Relaxed structures: ThFe4P12

One point defect at a time was put into ThFe4P12: Fe-on-P antisite; Th-on-Fe antisite; Li interstitial. The perfect cell has 34 atoms. Its lattice was held, and the atoms relaxed.

ThFe4P12 (Im-3), relaxed in PBEsol:
{"group": "Im-3", "cell": {"a": 7.723}, "sites": [["Fe", "8c", 0.25, 0.25, 0.25], ["P", "24g", 0, 0.1535, 0.3509], ["Th", "2a", 0, 0, 0]]}

A neutral Fe-on-P antisite in ThFe4P12 (Im-3), 34-atom cell, spin-polarized, relaxed in PBEsol:
34
Lattice="0 0 -7.7228 0 7.7228 0 7.7228 0 0" pbc="T T T"
P 0.024 2.719 -6.559
P 2.673 3.855 -6.567
P 5.034 3.861 -6.585
P 7.72 5.014 -6.535
Fe 1.933 1.924 -5.782
Fe 5.815 1.921 -5.812
Fe 1.931 5.78 -5.788
Fe 5.792 5.795 -5.791
P 3.879 1.133 -5.087
P 3.865 6.569 -5.047
P 1.19 7.713 -5.008
P 6.554 7.718 -5.013
P 1.143 2.667 -3.861
P 6.574 2.682 -3.861
Th 3.854 3.856 -3.861
P 1.146 5.036 -3.861
P 6.569 5.041 -3.861
P 3.865 6.569 -2.675
P 1.19 7.713 -2.715
P 6.554 7.718 -2.71
P 3.879 1.133 -2.635
Fe 1.933 1.924 -1.941
Fe 5.815 1.921 -1.911
Fe 1.931 5.78 -1.935
Fe 5.792 5.795 -1.932
P 0.024 2.719 -1.164
P 2.673 3.855 -1.156
P 7.72 5.014 -1.188
P 5.034 3.861 -1.138
P 2.708 1.134 0
Fe 4.889 1.264 0
P 2.707 6.5 0
P 4.978 6.702 0
Th 0.039 7.71 0

A neutral Th-on-Fe antisite in ThFe4P12 (Im-3), 34-atom cell, relaxed in PBEsol:
34
Lattice="0 0 -7.7228 0 7.7228 0 7.7228 0 0" pbc="T T T"
P 4.985 6.602 -7.711
P 7.687 2.878 -6.705
P 2.646 3.91 -6.601
P 4.996 3.881 -6.57
P 7.711 5.087 -6.585
Fe 1.756 2.003 -5.853
Fe 1.925 5.837 -5.816
Fe 5.761 5.817 -5.799
Th 5.838 1.289 -5.521
P 1.321 0.046 -5.007
P 3.863 6.575 -5.025
P 3.368 1.105 -4.828
P 7.098 6.985 -4.596
P 1.167 2.76 -3.858
Th 3.858 3.895 -3.87
P 1.187 5.041 -3.877
P 6.601 5.065 -3.775
P 6.691 2.922 -3.696
P 1.21 0.053 -2.72
P 3.846 6.59 -2.667
P 6.516 0.038 -2.645
P 3.765 1.165 -2.632
Fe 5.728 1.974 -2.042
Fe 1.877 1.974 -1.936
Fe 1.91 5.838 -1.949
Fe 5.757 5.827 -1.904
P 7.67 2.77 -1.248
P 2.647 3.899 -1.165
P 7.696 5.057 -1.227
P 4.993 3.902 -1.146
P 4.885 1.159 -0.251
Th 0.085 0.006 -0.13
P 2.635 1.259 -0.028
P 2.707 6.563 -0.008

A neutral Th-on-Fe antisite in ThFe4P12 (Im-3), 34-atom cell, relaxed in r2SCAN:
34
Lattice="0 0 -7.7814 0 7.7814 0 7.7814 0 0" pbc="T T T"
P 5.012 6.668 -7.779
P 0.001 2.899 -6.774
P 2.677 3.936 -6.656
P 4.995 3.953 -6.643
P 7.766 5.115 -6.643
Fe 1.784 2.005 -5.89
Fe 1.94 5.873 -5.861
Fe 5.793 5.869 -5.849
Th 5.875 1.366 -5.573
P 3.88 6.626 -5.054
P 1.29 0.028 -5.028
P 3.386 1.07 -4.857
P 7.093 7.077 -4.634
P 1.171 2.791 -3.888
Th 3.894 3.931 -3.892
P 1.2 5.066 -3.91
P 6.679 5.121 -3.817
P 6.753 2.962 -3.696
P 6.584 0.037 -2.662
P 1.216 0.053 -2.738
P 3.799 1.164 -2.674
P 3.88 6.638 -2.694
Fe 1.9 1.984 -1.95
Fe 5.779 1.983 -2.046
Fe 1.931 5.876 -1.962
Fe 5.805 5.869 -1.918
P 7.74 2.798 -1.239
P 2.683 3.922 -1.168
P 5.023 3.93 -1.153
P 7.754 5.088 -1.221
P 4.914 1.131 -0.265
Th 0.098 7.773 -0.131
P 2.663 1.245 -0.03
P 2.728 6.616 -0.005

A neutral Li interstitial in ThFe4P12 (Im-3), 34-atom cell, relaxed in PBEsol:
{"group": "Pmm2", "cell": {"a": 7.723, "b": 7.723, "c": 7.723}, "sites": [["Fe", "4i", 0.2502, 0.2498, 0.2479], ["Fe", "4i", 0.2514, 0.2481, 0.7471], ["Li", "1b", 0, 0.5, 0.1671], ["P", "2e", 0.3505, 0, 0.1511], ["P", "2e", 0.3518, 0, 0.8443], ["P", "2f", 0.1499, 0.5, 0.6571], ["P", "2f", 0.1733, 0.5, 0.3738], ["P", "2g", 0, 0.1531, 0.645], ["P", "2g", 0, 0.154, 0.3481], ["P", "2h", 0.5, 0.3449, 0.8503], ["P", "2h", 0.5, 0.348, 0.1478], ["P", "4i", 0.1619, 0.3442, 0.992], ["P", "4i", 0.3471, 0.1476, 0.4966], ["Th", "1a", 0, 0, 0.9965], ["Th", "1d", 0.5, 0.5, 0.5058]]}

A neutral Li interstitial in ThFe4P12 (Im-3), 34-atom cell, relaxed in r2SCAN:
{"group": "Pmm2", "cell": {"a": 7.781, "b": 7.781, "c": 7.781}, "sites": [["Fe", "4i", 0.2508, 0.2489, 0.2476], ["Fe", "4i", 0.2513, 0.2482, 0.7476], ["Li", "1b", 0, 0.5, 0.1717], ["P", "2e", 0.3515, 0, 0.1491], ["P", "2e", 0.3525, 0, 0.8458], ["P", "2f", 0.1492, 0.5, 0.6535], ["P", "2f", 0.1774, 0.5, 0.3744], ["P", "2g", 0, 0.1514, 0.6443], ["P", "2g", 0, 0.1523, 0.3488], ["P", "2h", 0.5, 0.3466, 0.8512], ["P", "2h", 0.5, 0.3495, 0.1468], ["P", "4i", 0.1591, 0.3449, 0.9921], ["P", "4i", 0.349, 0.1465, 0.4968], ["Th", "1a", 0, 0, 0.9967], ["Th", "1d", 0.5, 0.5, 0.507]]}
